Relaxed structures: Sn2GeSi3N8

One point defect at a time was put into Sn2GeSi3N8: Si vacancy (site 2 of 3); H interstitial. The perfect cell has 28 atoms. Its lattice was held, and the atoms relaxed.

Sn2GeSi3N8 (Pm), relaxed in r2SCAN (VASP):
{"group": "Pm", "cell": {"a": 7.885, "b": 3.097, "c": 7.951, "beta": 116.74}, "sites": [["Ge", "1b", 0.847, 0.5, 0.2334], ["N", "1a", 0.3003, 0, 0.6569], ["N", "1a", 0.3379, 0, 0.033], ["N", "1a", 0.6299, 0, 0.6141], ["N", "1a", 0.9901, 0, 0.3207], ["N", "1b", 0.0514, 0.5, 0.745], ["N", "1b", 0.2961, 0.5, 0.3278], ["N", "1b", 0.6504, 0.5, 0.2956], ["N", "1b", 0.7359, 0.5, 0.9797], ["Si", "1a", 0.1734, 0, 0.7876], ["Si", "1a", 0.2396, 0, 0.4137], ["Si", "1b", 0.4048, 0.5, 0.173], ["Sn", "1a", 0.5796, 0, 0.8391], ["Sn", "1b", 0.7635, 0.5, 0.5805]]}

A neutral Si vacancy (site 2 of 3) in Sn2GeSi3N8 (Pm), 28-atom cell, spin-polarized, relaxed in r2SCAN (VASP):
27
Lattice="0 -6.194 0 7.9471 0 0.244 -3.7627 3.097 6.9296" pbc="T T T"
Ge 5.665 -4.645 1.057
Ge 5.593 -1.548 1.131
N -0.768 -4.645 1.845
N -0.794 -1.548 1.844
Sn 2.246 -1.548 1.831
Sn 2.405 -4.645 1.972
N 4.389 -4.645 2.386
N 4.235 -1.548 2.437
N 1.56 -3.097 2.917
N 1.56 0 2.917
Sn -0.589 -3.099 3.109
Sn -0.589 0.002 3.109
Si 4.395 -1.548 4.2
N 5.485 -2.81 4.699
N 5.485 -0.287 4.699
N 2.737 -1.548 4.925
N 2.515 1.548 4.95
N 0.056 -3.033 5.049
N 0.056 -0.064 5.049
Si 1.793 -3.091 5.24
Si 1.793 -0.006 5.24
Si -1.462 -3.034 5.889
Si -1.462 -0.063 5.889
N -1.649 1.548 6.688
N -1.622 -1.548 6.847
N 1.843 -3.113 7.022
N 1.843 0.016 7.022

A neutral Si vacancy (site 2 of 3) in Sn2GeSi3N8 (Pm), 28-atom cell, spin-polarized, relaxed in PBE (VASP):
27
Lattice="0 -6.2412 0 8.0032 0 0.2481 -3.7869 3.1206 6.9715" pbc="T T T"
Ge 5.718 -4.681 1.061
Ge 5.633 -1.56 1.136
N -0.783 -1.56 1.838
N -0.763 -4.681 1.857
Sn 2.275 -1.56 1.857
Sn 2.425 -4.681 1.988
N 4.424 -4.681 2.376
N 4.278 -1.56 2.472
N 1.563 -3.123 2.936
N 1.563 0.003 2.936
Sn -0.613 -3.12 3.132
Sn -0.613 -0.001 3.132
Si 4.426 -1.56 4.257
N 5.525 -2.84 4.741
N 5.525 -0.28 4.741
N 2.762 -1.56 4.962
N 2.495 1.56 4.965
N 0.059 -3.037 5.08
N 0.059 -0.084 5.08
Si 1.81 -3.111 5.259
Si 1.81 -0.009 5.259
Si -1.465 -3.054 5.928
Si -1.465 -0.066 5.928
N -1.635 1.56 6.733
N -1.643 -1.56 6.893
N 1.856 -3.138 7.059
N 1.856 0.017 7.059

A neutral H interstitial in Sn2GeSi3N8 (Pm), 28-atom cell, spin-polarized, relaxed in r2SCAN (VASP):
29
Lattice="0 -6.194 0 7.9471 0 0.244 -3.7627 3.097 6.9296" pbc="T T T"
N 5.253 -3.076 0.245
N 5.253 -0.055 0.245
H -0.077 -4.662 0.556
Ge 5.473 -4.662 1.153
Ge 5.435 -1.565 1.315
N -0.707 -4.662 1.372
Sn 2.523 -4.662 1.84
Sn 2.328 -1.565 1.792
N -0.93 -1.565 1.96
N 4.401 -4.662 2.649
N 1.6 -3.147 2.684
N 4.181 -1.565 2.651
N 1.6 0.017 2.684
Sn -0.398 -3.22 2.968
Sn -0.398 0.09 2.968
Si 4.264 -1.565 4.387
Si 4.326 1.532 4.409
N 5.112 -3.098 4.926
N 5.112 -0.032 4.926
N 0.034 -3.071 4.969
N 0.034 -0.059 4.969
N 2.644 1.532 5.041
N 2.624 -1.565 5.098
Si 1.722 -3.123 5.42
Si 1.722 -0.007 5.42
Si -1.462 -3.106 5.835
Si -1.462 -0.024 5.835
N -1.605 -1.565 6.728
N -1.588 1.532 6.68

A neutral H interstitial in Sn2GeSi3N8 (Pm), 28-atom cell, spin-polarized, relaxed in PBE (VASP):
29
Lattice="0 -6.2412 0 8.0032 0 0.2481 -3.7869 3.1206 6.9715" pbc="T T T"
N 5.293 -3.1 0.232
N 5.293 -0.054 0.232
H -0.069 -4.698 0.569
Ge 5.511 -4.698 1.15
Ge 5.474 -1.577 1.31
N -0.711 -4.698 1.384
Sn 2.337 -1.577 1.819
Sn 2.529 -4.698 1.868
N -0.915 -1.577 1.934
N 4.431 -4.698 2.661
N 1.614 -3.169 2.745
N 4.216 -1.577 2.664
N 1.614 0.015 2.745
Sn -0.416 -3.236 2.986
Sn -0.416 0.082 2.986
Si 4.301 -1.577 4.412
Si 4.365 1.544 4.431
N 0.032 -3.096 5.004
N 5.156 -3.122 4.954
N 0.032 -0.058 5.004
N 5.156 -0.033 4.954
N 2.653 -1.577 5.127
N 2.676 1.544 5.072
Si 1.741 -3.147 5.433
Si 1.741 -0.007 5.433
Si -1.472 -3.131 5.879
Si -1.472 -0.023 5.879
N -1.609 1.544 6.73
N -1.636 -1.577 6.777
